Crystal record: CuYTe2 (I-42d)

This crystal was built from CuInTe2 (I-42d) by replacing In by Y.

The geometry is from r2SCAN (our DFT code, 500 eV cutoff) under symmetry constraints. Values from the hybrid HSE06 (our DFT code), PBEsol (our DFT code) and the machine-learned potential PET-MAD-S 1.6 follow a separate relaxation.

Computing times, on virtual CPUs of a shared AMD EPYC server
Method | k-points | One run
r2SCAN (our DFT code) | 8×8×8 | 3.2 min on 1 CPU
PBEsol (our DFT code) | 8×8×8 | 2 min on 1 CPU
SCAN+rVV10 (VASP) | 8×8×8 | not given
r2SCAN+SOC (our DFT code) | 8×8×8 | 2.3 min on 4 CPUs
HSE06 (our DFT code) | 8×8×8 | 64 s on 16 CPUs
HISS (our DFT code) | 8×8×8 | 2.2 min on 16 CPUs
PET-MAD-S 1.6 | n/a | under 1 s on 1 CPU
One run is the wall time to compute the 8-atom cell from scratch, at fixed geometry with those k-points, plus any analysis of its bands, orbitals and charges, which differs between methods.

Spin-orbit coupling is left out of the properties listed below, though the crystal holds Te.

The crystal is tetragonal (I-42d). Its primitive cell in extended XYZ format, in Å:
8
Lattice="-3.2156 3.2156 6.4144 3.2156 -3.2156 6.4144 3.2156 3.2156 -6.4144" pbc="T T T"
Cu 0 3.216 3.207
Cu 0 0 0
Y 3.216 0 3.207
Y 0 0 6.414
Te 1.608 1.891 4.811
Te 1.891 -1.608 8.018
Te 1.608 1.325 -1.604
Te 1.325 4.823 1.604

Y has 4 Te at 2.96 Å; Cu has 4 Te at 2.63 Å.

Property | r2SCAN | HSE06 | PBEsol | PET-MAD-S 1.6
Band gap (eV) | 1.34 | 2.08 | 1.02 | n/a
Formation energy (eV/atom) | −0.848 | −0.922 | −0.626 | −0.851
Volume per atom (Å³) | 33.16 | 33.68 | 31.92 | 33.07
Harmonic-mean electron mass (m_e) | 1.419 | 1.132 | 1.011 | n/a
Harmonic-mean hole mass (m_e) | 1.96 | n/a | 1.48 | n/a
Highest TO phonon at Γ (cm⁻¹) | 181 | n/a | 181 | 178

In r2SCAN the gap is indirect; the valence edge is mainly Te p and Cu d; the conduction edge is mainly Y d.

At 0 K, r2SCAN finds no imaginary vibration at the zone centre, though PBEsol finds almost no stiffness against one strain.